Relaxed structures: Ge6Se5Te

In Ge6Se5Te at 2 GPa, every Ge atom was replaced by Cd, Sn or Pb. Each began in the structure of Ge6Se5Te, and the atoms and the lattice relaxed at 2 GPa within its symmetry.

Cd6Se5Te (C2/m), at 2 GPa, relaxed in r2SCAN (VASP):
{"group": "C2/m", "cell": {"a": 17.618, "b": 4.028, "c": 8.098, "beta": 103.24}, "sites": [["Cd", "4i", 0.0015, 0, 0.2646], ["Cd", "4i", 0.1685, 0.5, 0.5839], ["Cd", "4i", 0.1722, 0.5, 0.0884], ["Se", "2d", 0, 0.5, 0.5], ["Se", "4i", 0.1667, 0, 0.3376], ["Se", "4i", 0.1676, 0, 0.8309], ["Te", "2b", 0, 0.5, 0]]}

Cd6Se5Te (C2/m), at 2 GPa, relaxed in PBEsol (GPAW):
{"group": "C2/m", "cell": {"a": 17.424, "b": 3.958, "c": 7.993, "beta": 103.2}, "sites": [["Cd", "4i", 0.0015, 0, 0.2649], ["Cd", "4i", 0.1685, 0.5, 0.5842], ["Cd", "4i", 0.1724, 0.5, 0.0886], ["Se", "2d", 0, 0.5, 0.5], ["Se", "4i", 0.1667, 0, 0.3373], ["Se", "4i", 0.167, 0, 0.8313], ["Te", "2b", 0, 0.5, 0]]}

Sn6Se5Te (C2/m), at 2 GPa, relaxed in r2SCAN (VASP):
{"group": "C2/m", "cell": {"a": 18.52, "b": 4.249, "c": 8.49, "beta": 103.31}, "sites": [["Se", "2d", 0, 0.5, 0.5], ["Se", "4i", 0.1633, 0, 0.8291], ["Se", "4i", 0.1687, 0, 0.3316], ["Sn", "4i", 0.0001, 0, 0.2628], ["Sn", "4i", 0.1675, 0.5, 0.5841], ["Sn", "4i", 0.1714, 0.5, 0.0877], ["Te", "2b", 0, 0.5, 0]]}

Sn6Se5Te (C2/m), at 2 GPa, relaxed in PBEsol (GPAW):
{"group": "C2/m", "cell": {"a": 18.286, "b": 4.196, "c": 8.378, "beta": 103.33}, "sites": [["Se", "2d", 0, 0.5, 0.5], ["Se", "4i", 0.1632, 0, 0.8308], ["Se", "4i", 0.1682, 0, 0.3328], ["Sn", "4i", 0.001, 0, 0.2631], ["Sn", "4i", 0.1672, 0.5, 0.583], ["Sn", "4i", 0.1719, 0.5, 0.0862], ["Te", "2b", 0, 0.5, 0]]}

Pb6Se5Te (C2/m), at 2 GPa, relaxed in r2SCAN (VASP):
{"group": "C2/m", "cell": {"a": 18.995, "b": 4.358, "c": 8.716, "beta": 103.3}, "sites": [["Pb", "4i", 0.0007, 0, 0.2624], ["Pb", "4i", 0.1673, 0.5, 0.5832], ["Pb", "4i", 0.1714, 0.5, 0.0863], ["Se", "2d", 0, 0.5, 0.5], ["Se", "4i", 0.1642, 0, 0.8312], ["Se", "4i", 0.1683, 0, 0.3335], ["Te", "2b", 0, 0.5, 0]]}

Pb6Se5Te (C2/m), at 2 GPa, relaxed in PBEsol (GPAW):
{"group": "C2/m", "cell": {"a": 18.737, "b": 4.3, "c": 8.596, "beta": 103.31}, "sites": [["Pb", "4i", 0.0011, 0, 0.2626], ["Pb", "4i", 0.1671, 0.5, 0.5831], ["Pb", "4i", 0.1716, 0.5, 0.0861], ["Se", "2d", 0, 0.5, 0.5], ["Se", "4i", 0.1638, 0, 0.8314], ["Se", "4i", 0.1681, 0, 0.3334], ["Te", "2b", 0, 0.5, 0]]}
